Magnetic moments of Mg3Ni2O6 (R-3c)

The starting structure is that of Ca3Co2O6 (R-3c), with Co replaced by Ni, and Ca replaced by Mg.

Method
VASP relaxed the atoms and the lattice in PBE+U, with PBE PAW potentials (O, Mg, Ni_pv), a 520 eV cutoff, Gaussian smearing of 0.05 eV, U = 6.2 eV on Ni d and 4×4×4 k-points along the computed cell's own vectors. r2SCAN was run once at that geometry, with no U, from the same starting spins. The spins are collinear and spin–orbit coupling is left out, so no moment has an orbital part. An atom's moment is the part within a sphere round it, so the atoms' moments needn't add up to the cell's. In a test, such moments on V to Ni lay typically 0.2 to 0.4 μB from measured ordered moments. In a test, a search of spin orders like the one below ended with antiparallel spins for three in four known antiferromagnets, and with parallel ones for seven in eight ferromagnets.

Computing times, on virtual CPUs of a shared Intel Xeon server
Method | k-points | Work | Runs | Total CPU time
PBE+U (VASP) | 4×4×4 | 1 cell of 22 atoms, relaxed | 6 | 66 min
r2SCAN (VASP) | 4×4×4 | 1 cell of 22 atoms, fixed geometry | 1 | 40 min
A total includes any relaxation, mostly from another method's geometry, and further runs for band edges, spin states, other properties or references, whose cells and meshes can differ.

A machine-learned potential finds that the relaxed structure, once disturbed, distorts and gains about 14 meV per atom or more. The PBE+U formation energy is against the pure elements, each relaxed by the same method but with no U on Ni. It includes the fitted corrections of Wang et al. (2021) that the Materials Project uses: −0.687 eV for each O and −2.541 eV for each Ni. In a test on known compounds, such values lay typically 0.05 eV per atom from measured enthalpies, and over 0.18 in one case of ten. It doesn't show whether the crystal is stable against other compounds.

Structure
The crystal is trigonal, R-3c (No. 167, hexagonal axes), with a = 8.703 Å, c = 10.060 Å. These and the sites are of the conventional cell, and the computed one has 22 atoms.

Element | Site | Position | Spin moment in PBE+U (μB) | Spin moment in r2SCAN (μB)
O | 36f | 0.1991, 0.1372, 0.1057 | 0.04 | 0.06
Mg | 18e | 0, 0.6660, 1/4 | 0.00 | 0.00
Ni | 6b | 0, 0, 0 | −0.05 | −0.03
Ni | 6a | 0, 0, 1/4 | 1.75 | 1.62

Results
Net spin moment of the 22-atom cell: PBE+U gives 4.00 μB, r2SCAN gives 4.00 μB
Formation energy: PBE+U gives −1.942 eV/atom
Volume: PBE+U gives 10.00 Å³ per atom

In PBE+U the state given has parallel spins, and a gap at the computed k-points. Its spins started with sizes of 3 μB on Ni. The crystal was first relaxed from a start with parallel spins, and one other pattern of signs was then tried at that geometry. The first state is the one given. The other had antiparallel spins that cancel, and lay within 1 meV per atom of Ni of it, above or below. So small a difference leaves the true order open. The relaxation kept the symmetry of the atoms and their starting spins. Any distortions of under 0.02 Å were then averaged out.